Relaxed structures: C24H18N6

Biaxial strain was applied to C24H18N6 in the (010) plane. Positive strain is tensile. The atoms and the rest of the lattice relaxed, so that the only stress is the imposed one.

C24H18N6 (P-1), -1.2% biaxial strain in the (010) plane, relaxed in HSE06+D3 (VASP):
{"group": "P-1", "cell": {"a": 6.819, "b": 8.646, "c": 9.355, "alpha": 71.09, "beta": 69.88, "gamma": 68.98}, "sites": [["C", "2i", 0.0191, 0.7492, 0.3734], ["C", "2i", 0.0407, 0.9077, 0.2816], ["C", "2i", 0.0713, 0.4652, 0.4368], ["C", "2i", 0.1309, 0.5992, 0.3131], ["C", "2i", 0.1699, 0.9163, 0.13], ["C", "2i", 0.2095, 0.5404, 0.8083], ["C", "2i", 0.2605, 0.6124, 0.1594], ["C", "2i", 0.2778, 0.7705, 0.0689], ["C", "2i", 0.3555, 0.5244, 0.6505], ["C", "2i", 0.4106, 0.6582, 0.5394], ["C", "2i", 0.4472, 0.358, 0.6127], ["C", "2i", 0.4756, 0.0737, 0.7008], ["H", "2i", 0.0409, 0.9791, 0.6723], ["H", "2i", 0.057, 0.5153, 0.8238], ["H", "2i", 0.1748, 0.6668, 0.8261], ["H", "2i", 0.1883, 0.0387, 0.0561], ["H", "2i", 0.2199, 0.2096, 0.4131], ["H", "2i", 0.283, 0.4456, 0.8987], ["H", "2i", 0.3456, 0.499, 0.1138], ["H", "2i", 0.3513, 0.7834, 0.5643], ["H", "2i", 0.3766, 0.7843, 0.9494], ["N", "2i", 0.1006, 0.2931, 0.4747], ["N", "2i", 0.3956, 0.2282, 0.7223], ["N", "2i", 0.4626, 0.0692, 0.3047]]}

C24H18N6 (P-1), -1.2% biaxial strain in the (010) plane, relaxed in rVV10 (our DFT code):
{"group": "P-1", "cell": {"a": 6.704, "b": 8.545, "c": 9.326, "alpha": 71.53, "beta": 70.76, "gamma": 69.32}, "sites": [["C", "2i", 0.0212, 0.7522, 0.3715], ["C", "2i", 0.0449, 0.9123, 0.279], ["C", "2i", 0.0717, 0.4639, 0.4363], ["C", "2i", 0.132, 0.5983, 0.312], ["C", "2i", 0.1756, 0.919, 0.1268], ["C", "2i", 0.2086, 0.5473, 0.8081], ["C", "2i", 0.2628, 0.6098, 0.158], ["C", "2i", 0.2824, 0.7697, 0.0665], ["C", "2i", 0.3553, 0.5265, 0.6504], ["C", "2i", 0.4125, 0.6615, 0.5371], ["C", "2i", 0.4448, 0.3574, 0.6143], ["C", "2i", 0.4689, 0.0685, 0.7043], ["H", "2i", 0.0359, 0.9719, 0.6756], ["H", "2i", 0.0463, 0.5331, 0.8217], ["H", "2i", 0.1866, 0.6737, 0.8262], ["H", "2i", 0.1962, 0.0424, 0.0523], ["H", "2i", 0.2231, 0.2038, 0.414], ["H", "2i", 0.2772, 0.4469, 0.9004], ["H", "2i", 0.3475, 0.4938, 0.1131], ["H", "2i", 0.3552, 0.789, 0.5616], ["H", "2i", 0.3822, 0.7823, 0.947], ["N", "2i", 0.0994, 0.2891, 0.475], ["N", "2i", 0.3902, 0.2251, 0.7259], ["N", "2i", 0.4722, 0.0779, 0.2998]]}

C24H18N6 (P-1), -1.2% biaxial strain in the (010) plane, relaxed in r2SCAN+D3(BJ) (our DFT code):
{"group": "P-1", "cell": {"a": 6.658, "b": 8.54, "c": 9.323, "alpha": 71.49, "beta": 71.0, "gamma": 69.14}, "sites": [["C", "2i", 0.02, 0.7512, 0.373], ["C", "2i", 0.0432, 0.9107, 0.2819], ["C", "2i", 0.0717, 0.4641, 0.4368], ["C", "2i", 0.1313, 0.5983, 0.3135], ["C", "2i", 0.1736, 0.918, 0.1309], ["C", "2i", 0.2105, 0.5479, 0.8057], ["C", "2i", 0.2619, 0.6104, 0.1607], ["C", "2i", 0.2806, 0.7698, 0.0704], ["C", "2i", 0.3561, 0.527, 0.6492], ["C", "2i", 0.4132, 0.661, 0.5366], ["C", "2i", 0.4449, 0.3584, 0.6136], ["C", "2i", 0.469, 0.0715, 0.7031], ["H", "2i", 0.0373, 0.9745, 0.6725], ["H", "2i", 0.047, 0.5372, 0.8177], ["H", "2i", 0.1918, 0.6723, 0.8245], ["H", "2i", 0.194, 0.0409, 0.0575], ["H", "2i", 0.2226, 0.205, 0.4149], ["H", "2i", 0.2777, 0.4457, 0.897], ["H", "2i", 0.3471, 0.4952, 0.1158], ["H", "2i", 0.3565, 0.788, 0.5604], ["H", "2i", 0.3802, 0.783, 0.9519], ["N", "2i", 0.1003, 0.2901, 0.4752], ["N", "2i", 0.3906, 0.2273, 0.7243], ["N", "2i", 0.4716, 0.0738, 0.3012]]}

C24H18N6 (P-1), +1.2% biaxial strain in the (010) plane, relaxed in HSE06+D3 (VASP):
{"group": "P-1", "cell": {"a": 6.985, "b": 8.5, "c": 9.584, "alpha": 70.15, "beta": 69.87, "gamma": 68.74}, "sites": [["C", "2i", 0.0212, 0.7543, 0.3715], ["C", "2i", 0.044, 0.9159, 0.2792], ["C", "2i", 0.0695, 0.464, 0.4391], ["C", "2i", 0.1292, 0.6003, 0.3157], ["C", "2i", 0.171, 0.9239, 0.1312], ["C", "2i", 0.2204, 0.5413, 0.8018], ["C", "2i", 0.257, 0.6127, 0.1658], ["C", "2i", 0.2757, 0.7741, 0.0747], ["C", "2i", 0.361, 0.5248, 0.6474], ["C", "2i", 0.4155, 0.6613, 0.5368], ["C", "2i", 0.4474, 0.3551, 0.6121], ["C", "2i", 0.4736, 0.0644, 0.7014], ["H", "2i", 0.0347, 0.9678, 0.6781], ["H", "2i", 0.0646, 0.5289, 0.8142], ["H", "2i", 0.19, 0.0487, 0.0569], ["H", "2i", 0.2002, 0.6663, 0.8207], ["H", "2i", 0.2144, 0.2035, 0.421], ["H", "2i", 0.286, 0.4366, 0.8909], ["H", "2i", 0.34, 0.4964, 0.1234], ["H", "2i", 0.3605, 0.7889, 0.5598], ["H", "2i", 0.373, 0.7871, 0.9581], ["N", "2i", 0.0963, 0.288, 0.4794], ["N", "2i", 0.3967, 0.2222, 0.7208], ["N", "2i", 0.4662, 0.0816, 0.3025]]}

C24H18N6 (P-1), +1.2% biaxial strain in the (010) plane, relaxed in rVV10 (our DFT code):
{"group": "P-1", "cell": {"a": 6.866, "b": 8.505, "c": 9.554, "alpha": 69.71, "beta": 70.76, "gamma": 68.32}, "sites": [["C", "2i", 0.0217, 0.7557, 0.3659], ["C", "2i", 0.0459, 0.9176, 0.2707], ["C", "2i", 0.07, 0.4624, 0.4391], ["C", "2i", 0.1295, 0.598, 0.3132], ["C", "2i", 0.1746, 0.9228, 0.1223], ["C", "2i", 0.2184, 0.5405, 0.8025], ["C", "2i", 0.258, 0.6077, 0.1628], ["C", "2i", 0.2782, 0.7698, 0.0684], ["C", "2i", 0.36, 0.5233, 0.6476], ["C", "2i", 0.4135, 0.6627, 0.5353], ["C", "2i", 0.4484, 0.3531, 0.6131], ["C", "2i", 0.4759, 0.0583, 0.7038], ["H", "2i", 0.0325, 0.9638, 0.6889], ["H", "2i", 0.06, 0.5258, 0.8163], ["H", "2i", 0.1951, 0.6681, 0.8191], ["H", "2i", 0.1955, 0.0477, 0.0456], ["H", "2i", 0.2166, 0.1983, 0.4248], ["H", "2i", 0.2889, 0.4365, 0.8938], ["H", "2i", 0.3404, 0.4889, 0.1229], ["H", "2i", 0.3566, 0.7911, 0.5585], ["H", "2i", 0.3761, 0.781, 0.9516], ["N", "2i", 0.0966, 0.2848, 0.4829], ["N", "2i", 0.3976, 0.2165, 0.7237], ["N", "2i", 0.4644, 0.09, 0.2991]]}

C24H18N6 (P-1), +1.2% biaxial strain in the (010) plane, relaxed in r2SCAN+D3(BJ) (our DFT code):
{"group": "P-1", "cell": {"a": 6.819, "b": 8.49, "c": 9.551, "alpha": 69.82, "beta": 70.99, "gamma": 68.33}, "sites": [["C", "2i", 0.0203, 0.7549, 0.3685], ["C", "2i", 0.0438, 0.9166, 0.2752], ["C", "2i", 0.0699, 0.463, 0.4394], ["C", "2i", 0.1285, 0.5987, 0.3149], ["C", "2i", 0.1715, 0.923, 0.1278], ["C", "2i", 0.221, 0.5417, 0.8001], ["C", "2i", 0.2563, 0.6098, 0.1655], ["C", "2i", 0.2753, 0.7717, 0.073], ["C", "2i", 0.3611, 0.5241, 0.6464], ["C", "2i", 0.4145, 0.6623, 0.5348], ["C", "2i", 0.4483, 0.3543, 0.6125], ["C", "2i", 0.4749, 0.0618, 0.7028], ["H", "2i", 0.0343, 0.9661, 0.6836], ["H", "2i", 0.0609, 0.5316, 0.8124], ["H", "2i", 0.1917, 0.0477, 0.0526], ["H", "2i", 0.2026, 0.6669, 0.8176], ["H", "2i", 0.2161, 0.2001, 0.4244], ["H", "2i", 0.2895, 0.4357, 0.8903], ["H", "2i", 0.3392, 0.4922, 0.125], ["H", "2i", 0.3586, 0.7903, 0.5572], ["H", "2i", 0.3726, 0.7839, 0.957], ["N", "2i", 0.0972, 0.2862, 0.4821], ["N", "2i", 0.3974, 0.2192, 0.7223], ["N", "2i", 0.4655, 0.0854, 0.3003]]}

C24H18N6 (P-1), +2.4% biaxial strain in the (010) plane, relaxed in HSE06+D3 (VASP):
{"group": "P-1", "cell": {"a": 7.064, "b": 8.493, "c": 9.701, "alpha": 69.24, "beta": 69.87, "gamma": 68.38}, "sites": [["C", "2i", 0.0208, 0.7559, 0.3692], ["C", "2i", 0.0434, 0.9185, 0.2756], ["C", "2i", 0.0686, 0.4637, 0.4403], ["C", "2i", 0.1275, 0.6007, 0.3163], ["C", "2i", 0.169, 0.9264, 0.1293], ["C", "2i", 0.2254, 0.5363, 0.7995], ["C", "2i", 0.2539, 0.613, 0.1679], ["C", "2i", 0.2725, 0.7754, 0.0756], ["C", "2i", 0.3633, 0.5225, 0.6462], ["C", "2i", 0.4158, 0.6613, 0.5363], ["C", "2i", 0.4496, 0.3528, 0.6114], ["C", "2i", 0.4775, 0.0597, 0.7007], ["H", "2i", 0.0343, 0.9643, 0.6838], ["H", "2i", 0.0723, 0.5215, 0.8125], ["H", "2i", 0.1878, 0.0519, 0.054], ["H", "2i", 0.2027, 0.6623, 0.8174], ["H", "2i", 0.2114, 0.2017, 0.4257], ["H", "2i", 0.2931, 0.431, 0.888], ["H", "2i", 0.336, 0.4957, 0.1278], ["H", "2i", 0.3609, 0.7889, 0.5589], ["H", "2i", 0.3687, 0.7881, 0.9602], ["N", "2i", 0.0951, 0.2866, 0.4828], ["N", "2i", 0.4008, 0.2178, 0.7195], ["N", "2i", 0.4623, 0.0868, 0.3029]]}

C24H18N6 (P-1), +2.4% biaxial strain in the (010) plane, relaxed in rVV10 (our DFT code):
{"group": "P-1", "cell": {"a": 6.944, "b": 8.473, "c": 9.672, "alpha": 68.69, "beta": 70.74, "gamma": 67.98}, "sites": [["C", "2i", 0.0218, 0.7586, 0.3643], ["C", "2i", 0.0462, 0.9223, 0.2684], ["C", "2i", 0.0694, 0.4622, 0.4403], ["C", "2i", 0.1286, 0.5995, 0.3141], ["C", "2i", 0.1741, 0.928, 0.1217], ["C", "2i", 0.2229, 0.5356, 0.8], ["C", "2i", 0.2564, 0.6097, 0.1656], ["C", "2i", 0.2768, 0.7737, 0.0705], ["C", "2i", 0.3621, 0.521, 0.6463], ["C", "2i", 0.4141, 0.6631, 0.5346], ["C", "2i", 0.4498, 0.3503, 0.6125], ["C", "2i", 0.4782, 0.0521, 0.7031], ["H", "2i", 0.0314, 0.958, 0.6932], ["H", "2i", 0.0659, 0.522, 0.8132], ["H", "2i", 0.1949, 0.0543, 0.0444], ["H", "2i", 0.2005, 0.6633, 0.8164], ["H", "2i", 0.2142, 0.1962, 0.4291], ["H", "2i", 0.2931, 0.4286, 0.8908], ["H", "2i", 0.3383, 0.4897, 0.1278], ["H", "2i", 0.3578, 0.7919, 0.5574], ["H", "2i", 0.3742, 0.785, 0.9551], ["N", "2i", 0.0955, 0.2829, 0.4858], ["N", "2i", 0.4002, 0.211, 0.7224], ["N", "2i", 0.4621, 0.0972, 0.2993]]}

C24H18N6 (P-1), +2.4% biaxial strain in the (010) plane, relaxed in r2SCAN+D3(BJ) (our DFT code):
{"group": "P-1", "cell": {"a": 6.896, "b": 8.478, "c": 9.669, "alpha": 68.82, "beta": 70.98, "gamma": 68.02}, "sites": [["C", "2i", 0.0206, 0.757, 0.3662], ["C", "2i", 0.0443, 0.9199, 0.2717], ["C", "2i", 0.0691, 0.4627, 0.4406], ["C", "2i", 0.1273, 0.5995, 0.3155], ["C", "2i", 0.1709, 0.9263, 0.126], ["C", "2i", 0.2259, 0.5358, 0.798], ["C", "2i", 0.254, 0.6107, 0.1678], ["C", "2i", 0.2733, 0.7739, 0.074], ["C", "2i", 0.3635, 0.5214, 0.6453], ["C", "2i", 0.415, 0.6622, 0.5345], ["C", "2i", 0.4503, 0.3516, 0.6117], ["C", "2i", 0.4787, 0.0562, 0.7016], ["H", "2i", 0.0327, 0.962, 0.6893], ["H", "2i", 0.0675, 0.5259, 0.81], ["H", "2i", 0.1913, 0.052, 0.0499], ["H", "2i", 0.2076, 0.661, 0.8154], ["H", "2i", 0.2128, 0.1982, 0.4292], ["H", "2i", 0.2949, 0.4273, 0.8874], ["H", "2i", 0.3357, 0.4921, 0.1295], ["H", "2i", 0.3593, 0.7902, 0.5567], ["H", "2i", 0.3696, 0.7859, 0.9593], ["N", "2i", 0.0956, 0.2846, 0.4854], ["N", "2i", 0.4013, 0.2139, 0.7207], ["N", "2i", 0.4614, 0.0917, 0.3012]]}

C24H18N6 (P-1), +2.4% biaxial strain in the (010) plane, other dimensions held, relaxed in HSE06+D3 (VASP):
{"group": "P-1", "cell": {"a": 7.08, "b": 8.639, "c": 9.709, "alpha": 70.06, "beta": 69.76, "gamma": 68.28}, "sites": [["C", "2i", 0.018, 0.7502, 0.3702], ["C", "2i", 0.0389, 0.909, 0.2773], ["C", "2i", 0.0695, 0.4635, 0.4404], ["C", "2i", 0.1274, 0.5969, 0.317], ["C", "2i", 0.1656, 0.9149, 0.1316], ["C", "2i", 0.2226, 0.5383, 0.7987], ["C", "2i", 0.2546, 0.6072, 0.1691], ["C", "2i", 0.2716, 0.7659, 0.0775], ["C", "2i", 0.3622, 0.5234, 0.6459], ["C", "2i", 0.4135, 0.659, 0.5372], ["C", "2i", 0.4511, 0.3559, 0.6103], ["C", "2i", 0.4811, 0.0684, 0.6986], ["H", "2i", 0.0412, 0.9752, 0.6821], ["H", "2i", 0.0728, 0.5179, 0.8129], ["H", "2i", 0.1832, 0.0375, 0.057], ["H", "2i", 0.1931, 0.6641, 0.8161], ["H", "2i", 0.2135, 0.2051, 0.4246], ["H", "2i", 0.293, 0.439, 0.8865], ["H", "2i", 0.3382, 0.4914, 0.1287], ["H", "2i", 0.356, 0.7848, 0.5604], ["H", "2i", 0.3683, 0.7774, 0.9624], ["N", "2i", 0.0986, 0.2897, 0.4825], ["N", "2i", 0.4037, 0.2244, 0.7175], ["N", "2i", 0.4585, 0.0758, 0.305]]}

C24H18N6 (P-1), +2.4% biaxial strain in the (010) plane, other dimensions held, relaxed in rVV10 (our DFT code):
{"group": "P-1", "cell": {"a": 6.96, "b": 8.563, "c": 9.679, "alpha": 70.23, "beta": 70.64, "gamma": 68.17}, "sites": [["C", "2i", 0.0186, 0.7534, 0.3685], ["C", "2i", 0.0408, 0.9139, 0.2751], ["C", "2i", 0.0701, 0.4623, 0.4398], ["C", "2i", 0.1279, 0.5965, 0.3159], ["C", "2i", 0.1685, 0.9184, 0.1287], ["C", "2i", 0.2204, 0.5422, 0.7985], ["C", "2i", 0.2555, 0.6055, 0.1675], ["C", "2i", 0.2736, 0.7663, 0.0749], ["C", "2i", 0.3609, 0.5243, 0.6455], ["C", "2i", 0.413, 0.6621, 0.5353], ["C", "2i", 0.4499, 0.3546, 0.6112], ["C", "2i", 0.4777, 0.0618, 0.702], ["H", "2i", 0.0389, 0.968, 0.6847], ["H", "2i", 0.0673, 0.5209, 0.8142], ["H", "2i", 0.1874, 0.0423, 0.0536], ["H", "2i", 0.1901, 0.6713, 0.8135], ["H", "2i", 0.2172, 0.1997, 0.4245], ["H", "2i", 0.294, 0.4435, 0.888], ["H", "2i", 0.3388, 0.4872, 0.1276], ["H", "2i", 0.3554, 0.7899, 0.5586], ["H", "2i", 0.3706, 0.7771, 0.9595], ["N", "2i", 0.0986, 0.286, 0.4826], ["N", "2i", 0.4001, 0.22, 0.7201], ["N", "2i", 0.4636, 0.0864, 0.2989]]}

C24H18N6 (P-1), +2.4% biaxial strain in the (010) plane, other dimensions held, relaxed in r2SCAN+D3(BJ) (our DFT code):
{"group": "P-1", "cell": {"a": 6.912, "b": 8.557, "c": 9.675, "alpha": 70.06, "beta": 70.88, "gamma": 68.14}, "sites": [["C", "2i", 0.0183, 0.7525, 0.3693], ["C", "2i", 0.0403, 0.9124, 0.2767], ["C", "2i", 0.07, 0.4626, 0.4404], ["C", "2i", 0.1276, 0.5965, 0.3172], ["C", "2i", 0.1675, 0.9175, 0.1314], ["C", "2i", 0.2229, 0.5407, 0.7966], ["C", "2i", 0.2548, 0.6062, 0.1698], ["C", "2i", 0.2724, 0.7665, 0.0779], ["C", "2i", 0.362, 0.5239, 0.6446], ["C", "2i", 0.4138, 0.6611, 0.5352], ["C", "2i", 0.4502, 0.3551, 0.6104], ["C", "2i", 0.4782, 0.0643, 0.7], ["H", "2i", 0.0389, 0.9704, 0.6832], ["H", "2i", 0.0686, 0.5225, 0.8108], ["H", "2i", 0.1862, 0.041, 0.057], ["H", "2i", 0.1959, 0.6677, 0.8126], ["H", "2i", 0.2157, 0.2009, 0.4262], ["H", "2i", 0.2956, 0.4397, 0.8851], ["H", "2i", 0.3383, 0.4888, 0.1303], ["H", "2i", 0.3569, 0.7883, 0.558], ["H", "2i", 0.369, 0.7778, 0.9635], ["N", "2i", 0.0986, 0.287, 0.4833], ["N", "2i", 0.4008, 0.2213, 0.7184], ["N", "2i", 0.4624, 0.0824, 0.3019]]}
